Relaxed structures: W2Se3Te

The amount of V in W2Se3Te was varied, by putting it in place of one W atom (next to 6 Se) in cells of 24 and 12 atoms. In each cell the atoms and the lattice relaxed.

V substituting for W (next to 6 Se) in W2Se3Te (P3m1), 12.5% V, relaxed in rev-vdW-DF2 (VASP):
{"group": "P3m1", "cell": {"a": 6.739, "c": 13.169}, "sites": [["Se", "1a", 0, 0, 0.1137], ["Se", "1c", "2/3", "1/3", 0.6295], ["Se", "1c", "2/3", "1/3", 0.8804], ["Se", "3d", 0.0003, 0.5001, 0.1135], ["Se", "3d", 0.1638, 0.3275, 0.878], ["Se", "3d", 0.1639, 0.3278, 0.6315], ["Te", "1a", 0, 0, 0.3831], ["Te", "3d", 0, 0.5, 0.3832], ["V", "1a", 0, 0, 0.7552], ["W", "1c", "2/3", "1/3", 0.2383], ["W", "3d", 0.0003, 0.5001, 0.7552], ["W", "3d", 0.1667, 0.3334, 0.2384]]}
